Relaxed structures: HfZrNbN3

Biaxial strain was applied to HfZrNbN3 in the (001) plane. Positive strain is tensile. Indices refer to the conventional cell of the ordered crystal (Imm2). The atoms and the rest of the lattice relaxed, so that the only stress is the imposed one.

HfZrNbN3 (Imm2), -0.8% biaxial strain in the (001) plane, relaxed in PBE (GPAW) (doubtful):
{"group": "Imm2", "cell": {"a": 3.169, "b": 4.462, "c": 9.692}, "sites": [["Hf", "2b", 0, 0.5, 0.3305], ["N", "2a", 0, 0, 0.3342], ["N", "2a", 0, 0, 0.6721], ["N", "2a", 0, 0, 0.9937], ["Nb", "2b", 0, 0.5, 0.6623], ["Zr", "2b", 0, 0.5, 0.0072]]}

HfZrNbN3 (Imm2), +0.8% biaxial strain in the (001) plane, relaxed in PBE (GPAW):
{"group": "Imm2", "cell": {"a": 3.22, "b": 4.534, "c": 9.561}, "sites": [["Hf", "2b", 0, 0.5, 0.3317], ["N", "2a", 0, 0, 0.3339], ["N", "2a", 0, 0, 0.6715], ["N", "2a", 0, 0, 0.9945], ["Nb", "2b", 0, 0.5, 0.6629], ["Zr", "2b", 0, 0.5, 0.0054]]}

HfZrNbN3 (Imm2), +1.6% biaxial strain in the (001) plane, relaxed in PBE (GPAW):
{"group": "Imm2", "cell": {"a": 3.246, "b": 4.57, "c": 9.503}, "sites": [["Hf", "2b", 0, 0.5, 0.3322], ["N", "2a", 0, 0, 0.3338], ["N", "2a", 0, 0, 0.6713], ["N", "2a", 0, 0, 0.9948], ["Nb", "2b", 0, 0.5, 0.6631], ["Zr", "2b", 0, 0.5, 0.0047]]}

HfZrNbN3 (Imm2), +1.6% biaxial strain in the (001) plane, other dimensions held, relaxed in PBE (GPAW):
{"group": "Imm2", "cell": {"a": 3.246, "b": 4.57, "c": 9.624}, "sites": [["Hf", "2b", 0, 0.5, 0.3317], ["N", "2a", 0, 0, 0.3341], ["N", "2a", 0, 0, 0.6718], ["N", "2a", 0, 0, 0.9941], ["Nb", "2b", 0, 0.5, 0.6625], ["Zr", "2b", 0, 0.5, 0.0057]]}
